Gd3WC7 (Cmcm)

The starting structure is that of Dy3WB7 (Cmcm), with Dy replaced by Gd, and B replaced by C.

Method
VASP relaxed the atoms and the lattice in PBE+U, with PBE PAW potentials (C, Gd, W_sv), a 520 eV cutoff, Gaussian smearing of 0.1 eV, U = 6 eV on Gd f and 7×7×3 k-points along the computed cell's own vectors. The spins are collinear and spin–orbit coupling is left out, so no moment has an orbital part. An atom's moment is the part within a sphere round it, so the atoms' moments needn't add up to the cell's. In a test, a search of spin orders like the one below ended with antiparallel spins for three in four known antiferromagnets, and with parallel ones for seven in eight ferromagnets.

Computing times, on virtual CPUs of a shared server
Method | k-points | Work | Runs | Total CPU time
PBE+U (VASP) | 7×7×3 | 1 cell of 22 atoms, relaxed | 5 | 15 h
A total includes any relaxation, mostly from another method's geometry, and further runs for band edges, spin states, other properties or references, whose cells and meshes can differ.

A machine-learned potential finds that the relaxed structure, once disturbed, distorts and gains about 18 meV per atom or more. The atoms moved far, or the cell changed much in shape, as it relaxed. So its bonds may not be those of the starting structure. The PBE+U formation energy is against the pure elements, each relaxed by the same method, and has no fitted corrections. In a test on known compounds, such values lay typically 0.05 eV per atom from measured enthalpies, and over 0.18 in one case of ten.

Results
Property | Method and value
Net spin moment of the 22-atom cell | PBE+U gives 43.89 μB
Formation energy | PBE+U gives 0.423 eV/atom
Volume | PBE+U gives 12.64 Å³ per atom

In PBE+U the state given has parallel spins, and no gap or one of under 0.1 eV. Its spins started with sizes of 7 μB on Gd. The crystal was first relaxed from a start with parallel spins, and two other patterns of signs were then tried at that geometry. The first state is the one given. The nearest other had antiparallel spins that cancel, and lay 33 meV per atom of Gd above it. An order that wasn't tried may lie lower. The relaxation kept the symmetry of the atoms and their starting spins. Any distortions of under 0.02 Å were then averaged out.

As the formation energy is positive, the crystal is unstable against its elements in this method.

Structure
The crystal is orthorhombic (Cmcm). Its 22-atom cell in fractional coordinates:
a, b, c = 3.792, 9.292, 8.062 Å; α, β, γ = 90°, 90°, 78.23°
C 0.6709 0.6582 0.0626
C 0.3291 0.3418 0.9374
C 0.6709 0.6582 0.4374
C 0.3291 0.3418 0.5626
C 0.6001 0.7998 0.3464
C 0.3999 0.2002 0.6536
C 0.6001 0.7998 0.1536
C 0.3999 0.2002 0.8464
C 0.5155 0.969 0.4065
C 0.4845 0.031 0.5935
C 0.5155 0.969 0.0935
C 0.4845 0.031 0.9065
C 0.465 0.0699 0.25
C 0.535 0.9301 0.75
Gd 0.8912 0.2176 0.06
Gd 0.1088 0.7824 0.94
Gd 0.8912 0.2176 0.44
Gd 0.1088 0.7824 0.56
Gd 0.2361 0.5277 0.25
Gd 0.7639 0.4723 0.75
W 0.0345 0.9309 0.25
W 0.9655 0.0691 0.75

Spin moments in μB, in the same order of atoms:
PBE+U: −0.06 −0.06 −0.06 −0.06 0.00 0.00 0.00 0.00 0.00 0.00 0.00 0.00 −0.02 −0.02 6.95 6.95 6.95 6.95 6.99 6.99 −0.06 −0.06